Crystal record: Sr2MgB2Se6 (C2/m)

This crystal was modelled from Sr2MgB2O6 (C2/m) by replacing O by Se.

Structure relaxed by PBEsol in our DFT code. Also run on that structure: the hybrid HSE06+D3(BJ) (our DFT code) and r2SCAN (VASP). Relaxed separately: the machine-learned potential SevenNet-l3i5.

Computing times, on virtual CPUs of a shared Intel Xeon (Granite Rapids) server
Method | k-points | One run
PBEsol (our DFT code) | 5×5×4 | 43 s on 1 CPU
r2SCAN (VASP) | 5×5×4 | not given
HSE06+D3(BJ) (our DFT code) | 3×3×3 | 4.8 min on 2 CPUs
SevenNet-l3i5 | n/a | under 1 s on 1 CPU
One run is the wall time to compute the 11-atom cell from scratch, at fixed geometry with those k-points, plus any analysis of its bands, orbitals and charges, which differs between methods.

A machine-learned potential finds that this structure, once disturbed, distorts and gains at least 16 meV per atom. In PBEsol, the conduction edge lies off the points of symmetry and was only roughly located, which at times puts the electron mass 10% or more off. In PBEsol, the valence edge lies off the points of symmetry and was only roughly located, which at times puts the hole mass 10% or more off.

Property | Method and value
Band gap (eV) | PBEsol gives 0.98, HSE06+D3(BJ) gives 1.85, r2SCAN gives 1.42
Formation energy (eV/atom) | PBEsol gives −0.932, SevenNet-l3i5 gives −0.974
Volume per atom (Å³) | PBEsol gives 23.79, SevenNet-l3i5 gives 25.42
Bulk modulus (GPa) | SevenNet-l3i5 gives 31
Harmonic-mean electron mass (m_e) | PBEsol gives 0.584
Harmonic-mean hole mass (m_e) | PBEsol gives 0.50

In PBEsol the gap is indirect; the valence edge is mainly Se p; the conduction edge is mainly B p and Se p.

At 0 K, PBEsol finds it unstable, with imaginary vibration at the zone centre (down to 60i cm⁻¹).

The crystal is monoclinic (C2/m). Its primitive cell in extended XYZ format, in Å:
11
Lattice="5.7721 -3.3334 0.0686 5.7721 3.3334 0.0686 -3.6868 0 6.7553" pbc="T T T"
B 8.337 0 5.147
B -0.479 0 1.745
Se 6.516 0 4.522
Se 4.348 -1.673 1.422
Se 3.51 -1.673 5.47
Se 3.51 1.673 5.47
Se 4.348 1.673 1.422
Se 1.341 0 2.37
Mg 3.929 0 3.446
Sr 7.326 0 1.509
Sr 0.531 0 5.383

Mg has 6 Se at 2.66 to 2.80 Å; B has 3 Se at 1.92 to 1.95 Å.